InGa2Al (R-3m)

The starting structure is a calculated one from the Alexandria database (agm001953017).

We optimised the atoms and lattice with plane-wave r2SCAN in our DFT code, keeping the symmetry. For comparison we relaxed it with the hybrid HSE06 (our DFT code).

Computing times, on virtual CPUs of a shared AMD EPYC server
Method | k-points | One run
r2SCAN (our DFT code) | 14×14×14 | 80 s on 1 CPU
r2SCAN+SOC (our DFT code) | 14×14×14 | 73 s on 2 CPUs
mBEEF (VASP) | 14×14×14 | not given
HSE06 (our DFT code) | 11×11×11 | 34 s on 8 CPUs
One run is the wall time to compute the 4-atom cell from scratch, at fixed geometry with those k-points, plus any analysis of its bands, orbitals and charges, which differs between methods.

The plasma energy is the unscreened one, from the bands' slopes on the Fermi surface, which was sampled on a fine grid of its own, and not on the k-mesh. It is not the plasmon's energy, which is shifted by transitions between bands. Among metals that have been measured, Drude fits to optical data mostly come within 10% of such values for simple and noble metals. They are up to about 40% lower for transition metals and their compounds, and lower still for strongly correlated ones. The mean over directions is a root mean square. The product ρλ of resistivity and mean free path follows from the Fermi surface alone, which was sampled on a fine grid of its own, and not on the k-mesh. It assumes one mean free path λ for all electrons, and gives neither ρ nor λ by itself. The smaller it is, the less resistivity a thin film's or wire's surfaces add. As a guide to real films it is rough: among metals that have been measured, fits to resistivity against thickness match it for some, and are larger for most, at times tenfold. The mean over directions is a harmonic one. HSE06 tends to make a metal's bands too wide and its moments too large, so a GGA is often nearer to measurement.

{"space_group": "R-3m (No. 166, hexagonal axes)", "abc_angstrom": [3.087, 3.087, 28.594], "angles": [90, 90, 120], "sites": [["Al", "3b", 0, 0, 0.5], ["Ga", "6c", 0, 0, 0.2414], ["In", "3a", 0, 0, 0]]}

Formation energy (eV/atom): r2SCAN gives 0.137, HSE06 gives 0.090
Volume per atom (Å³): r2SCAN gives 19.66, HSE06 gives 20.15
Drude plasma energy (mean over directions), in eV: r2SCAN gives 10.44
Resistivity times mean free path, ρλ (mean over directions), in 10⁻¹⁶ Ω m²: r2SCAN gives 6.51

It has no band gap in r2SCAN. It has none in HSE06 either.

At 0 K, PBEsol in our DFT code finds an imaginary vibration in a supercell of 500 atoms, which may only come from too few k-points. In r2SCAN it is unstable against its elements.